Relaxed structures: Hf4SnSe6Te4

In Hf4SnSe6Te4, every Hf atom was replaced by Ti or Zr. Each began in the structure of Hf4SnSe6Te4, and the atoms and the lattice relaxed within its symmetry.

Ti4SnSe6Te4 (P3m1), relaxed in rev-vdW-DF2 (VASP):
{"group": "P3m1", "cell": {"a": 3.653, "c": 31.941}, "sites": [["Se", "1b", "1/3", "2/3", 0.0426], ["Se", "1b", "1/3", "2/3", 0.4608], ["Se", "1c", "2/3", "1/3", 0.1335], ["Se", "1c", "2/3", "1/3", 0.5525], ["Se", "1c", "2/3", "1/3", 0.7507], ["Se", "1c", "2/3", "1/3", 0.9489], ["Sn", "1a", 0, 0, 0.1857], ["Te", "1b", "1/3", "2/3", 0.2554], ["Te", "1b", "1/3", "2/3", 0.6543], ["Te", "1b", "1/3", "2/3", 0.8527], ["Te", "1c", "2/3", "1/3", 0.3589], ["Ti", "1a", 0, 0, 0.4165], ["Ti", "1a", 0, 0, 0.5968], ["Ti", "1a", 0, 0, 0.7951], ["Ti", "1a", 0, 0, 0.9957]]}

Zr4SnSe6Te4 (P3m1), relaxed in rev-vdW-DF2 (VASP):
{"group": "P3m1", "cell": {"a": 3.853, "c": 32.113}, "sites": [["Se", "1b", "1/3", "2/3", 0.0485], ["Se", "1b", "1/3", "2/3", 0.4569], ["Se", "1c", "2/3", "1/3", 0.1399], ["Se", "1c", "2/3", "1/3", 0.5491], ["Se", "1c", "2/3", "1/3", 0.7501], ["Se", "1c", "2/3", "1/3", 0.9514], ["Sn", "1a", 0, 0, 0.1897], ["Te", "1b", "1/3", "2/3", 0.2496], ["Te", "1b", "1/3", "2/3", 0.6547], ["Te", "1b", "1/3", "2/3", 0.8559], ["Te", "1c", "2/3", "1/3", 0.3511], ["Zr", "1a", 0, 0, 0], ["Zr", "1a", 0, 0, 0.41], ["Zr", "1a", 0, 0, 0.5959], ["Zr", "1a", 0, 0, 0.7971]]}

Ti4SnSe6Te4 (P3m1), held on the lattice of Hf4SnSe6Te4, relaxed in r2SCAN+rVV10 (VASP):
{"group": "P3m1", "cell": {"a": 3.857, "c": 32.393}, "sites": [["Se", "1b", "1/3", "2/3", 0.04], ["Se", "1b", "1/3", "2/3", 0.4561], ["Se", "1c", "2/3", "1/3", 0.1394], ["Se", "1c", "2/3", "1/3", 0.556], ["Se", "1c", "2/3", "1/3", 0.7551], ["Se", "1c", "2/3", "1/3", 0.9536], ["Sn", "1a", 0, 0, 0.188], ["Te", "1b", "1/3", "2/3", 0.2458], ["Te", "1b", "1/3", "2/3", 0.6505], ["Te", "1b", "1/3", "2/3", 0.8496], ["Te", "1c", "2/3", "1/3", 0.3615], ["Ti", "1a", 0, 0, 0.4159], ["Ti", "1a", 0, 0, 0.5962], ["Ti", "1a", 0, 0, 0.7953], ["Ti", "1a", 0, 0, 0.9969]]}

Ti4SnSe6Te4 (P3m1), held on the lattice of Hf4SnSe6Te4, relaxed in rev-vdW-DF2 (VASP):
{"group": "P3m1", "cell": {"a": 3.833, "c": 32.255}, "sites": [["Se", "1b", "1/3", "2/3", 0.0398], ["Se", "1b", "1/3", "2/3", 0.4572], ["Se", "1c", "2/3", "1/3", 0.1367], ["Se", "1c", "2/3", "1/3", 0.5562], ["Se", "1c", "2/3", "1/3", 0.755], ["Se", "1c", "2/3", "1/3", 0.9515], ["Sn", "1a", 0, 0, 0.1866], ["Te", "1b", "1/3", "2/3", 0.2472], ["Te", "1b", "1/3", "2/3", 0.6524], ["Te", "1b", "1/3", "2/3", 0.8513], ["Te", "1c", "2/3", "1/3", 0.3609], ["Ti", "1a", 0, 0, 0.4163], ["Ti", "1a", 0, 0, 0.5971], ["Ti", "1a", 0, 0, 0.796], ["Ti", "1a", 0, 0, 0.9957]]}
